Computed properties of LiAgTaNbO6 (C2)

LiAgTaNbO6 was modelled from Li2TaNbO6 (C2; itself made from LiNbO3 by substitution) by replacing 50% of the Li by Ag in an ordered pattern.

How was it computed?
We optimised the atoms and lattice with plane-wave PBE in VASP, keeping the symmetry. We then ran the hybrid HSE06 (VASP) on the result. For comparison we relaxed it with the machine-learned potential SevenNet-0.

Computing times, on virtual CPUs of a shared server
Method | k-points | One run
PBE (VASP) | 6×6×5 | 5.1 min on 1 CPU
r2SCAN (VASP) | 6×6×5 | 5.4 min on 2 CPUs
HSE06 (VASP) | 3×3×3 | 9.2 min on 4 CPUs
SevenNet-0 | n/a | under 1 s on 1 CPU
One run is the wall time to compute the 10-atom cell from scratch, at fixed geometry with those k-points, plus any analysis of its bands, orbitals and charges, which differs between methods.

An atom moved by 0.9 Å as the cell relaxed, so its bonds may not be those that it was built with. The HSE06 k-mesh misses a band edge, which was reached by a step of 0.13 eV along the PBE bands.

What does the calculation predict?
Band gap (eV): PBE gives 2.37, HSE06 gives 3.86
Formation energy (eV/atom): PBE gives −2.270, SevenNet-0 gives −2.222
Volume per atom (Å³): PBE gives 13.47, SevenNet-0 gives 13.65
Bulk modulus (GPa): SevenNet-0 gives 74
Harmonic-mean electron mass (m_e): PBE gives 1.201

In PBE the gap is indirect; the valence edge is mainly Ag d and O p; the conduction edge is mainly Nb d.

What is known of its stability?
At 0 K, SevenNet-0 finds no imaginary vibration in a supercell of 80 atoms.

Where are the atoms?
The crystal is monoclinic (C2). Its primitive cell in POSCAR format:
LiAgTaNbO6
1.0
2.5758 -4.8991 0.135
2.5758 4.8991 0.135
-0.9638 0 5.2857
Ag Li O Nb Ta
1 1 6 1 1
Direct
0.4169 0.5831 0.5
0.6982 0.3018 0.5
0.8193 0.8466 0.8094
0.1534 0.1807 0.1906
0.033 0.4811 0.7741
0.5189 0.967 0.2259
0.9312 0.542 0.2168
0.458 0.0688 0.7832
0.145 0.855 0
0.826 0.174 0